Tetragonal MgLa2Ni2 from first principles

The starting structure is Materials Project mp-4952.

Method
VASP relaxed the atoms and the lattice in PBE, with PBE PAW potentials (Mg, Ni_pv, La), a 520 eV cutoff, Gaussian smearing of 0.1 eV and 4×4×7 k-points along the computed cell's own vectors. The spins are collinear and spin–orbit coupling is left out, so no moment has an orbital part. An atom's moment is the part within a sphere round it, so the atoms' moments needn't add up to the cell's.

Computing times, on virtual CPUs of a shared server
Method | k-points | Work | Runs | Total CPU time
PBE (VASP) | 4×4×7 | 1 cell of 10 atoms, relaxed | 6 | 18 h
A total includes any relaxation, mostly from another method's geometry, and further runs for band edges, spin states, other properties or references, whose cells and meshes can differ.

The PBE formation energy is against the pure elements, each relaxed by the same method, and has no fitted corrections. In a test on known compounds, such values lay typically 0.05 eV per atom from measured enthalpies, and over 0.18 in one case of ten. It doesn't show whether the crystal is stable against other compounds.

Results
Net spin moment of the 10-atom cell: PBE gives 0.00 μB
Formation energy: PBE gives −0.317 eV/atom
Volume: PBE gives 22.65 Å³ per atom

In PBE the state given has no atom with a moment of 0.1 μB or more, and no gap or one of under 0.1 eV. Its spins started with sizes of 1.5 μB on Ni. The crystal was first relaxed from a start with parallel spins, and two other patterns of signs were then tried at that geometry. Both ended with much the same moments as the first. An order that wasn't tried may lie lower. The relaxation kept the symmetry of the atoms and their starting spins. Any distortions of under 0.02 Å were then averaged out.

Structure
The crystal is tetragonal, P4/mbm (No. 127), with a = 7.589 Å, c = 3.932 Å. These and the sites are of the conventional cell, and the computed one has 10 atoms.

Element | Site | Position | Spin moment in PBE (μB)
Mg | 2a | 0, 0, 0 | 0.00
Ni | 4g | 0.1215, 0.3785, 0 | 0.00
La | 4h | 0.3277, 0.1723, 1/2 | 0.00

Experiment
The measured lattice constant a is 7.645 Å (Hoffmann et al., 2000), while PBE gives 7.589 Å. The measured lattice constant c is 3.9439 Å (Hoffmann et al., 2000), while PBE gives 3.932 Å.